Computed properties of Y4Ti4Si3Ge (I4mm)

This crystal was derived from YZrGe (P4/nmm) by replacing Zr by Ti, then replacing 75% of the Ge by Si in an ordered pattern.

The geometry is from r2SCAN (our DFT code, 500 eV cutoff) under symmetry constraints. Values from PBEsol (our DFT code), the machine-learned potential MACE-MPA-0 and vdW-DF3-opt1 (Quantum ESPRESSO) follow a separate relaxation.

Computing times, on virtual CPUs of a shared AMD EPYC server
Method | k-points | One run
r2SCAN (our DFT code) | 6×6×6 | 81 s on 1 CPU
PBEsol (our DFT code) | 6×6×6 | 42 s on 1 CPU
vdW-DF3-opt1 (Quantum ESPRESSO) | 6×6×6 | not given
MACE-MPA-0 | n/a | under 1 s on 1 CPU
One run is the wall time to compute the 12-atom cell from scratch, at fixed geometry with those k-points, plus any analysis of its bands, orbitals and charges, which differs between methods.

vdW-DF3-opt1 is a nonlocal van der Waals functional of the third generation, whose exchange and kernel were fitted together to molecular dimers. The density of states is a broadened average over interpolated bands, and can be 20% or more from the value at the Fermi level itself.

{"space_group": "I4mm (No. 107)", "abc_angstrom": [5.721, 5.721, 15.172], "angles": [90, 90, 90], "sites": [["Si", "4b", 0, 0.5, 0.1315], ["Si", "2a", 0, 0, 0.3679], ["Ge", "2a", 0, 0, 0.871], ["Y", "4b", 0, 0.5, 0.4221], ["Y", "2a", 0, 0, 0.5785], ["Y", "2a", 0, 0, 0.0793], ["Ti", "8c", 0.2493, 0.2493, 0.249]]}

Property | r2SCAN | PBEsol | MACE-MPA-0 | vdW-DF3-opt1
Formation energy (eV/atom) | −0.746 | −0.728 | −0.691 | −0.713
Volume per atom (Å³) | 20.69 | 20.05 | 20.44 | 20.11
Bulk modulus (GPa) | n/a | 96 | 84 | n/a
Density of states within 0.4 eV of E_F (states/eV per atom) | 0.94 | 1.08 | n/a | 1.09
Shear modulus (GPa) | n/a | 49 | 54 | n/a
Debye temperature from elasticity (K) | n/a | 390 | 405 | n/a

It has no band gap in r2SCAN, and the states at the Fermi level are mainly Ti d and Y d.

At 0 K, r2SCAN finds no imaginary vibration at the zone centre.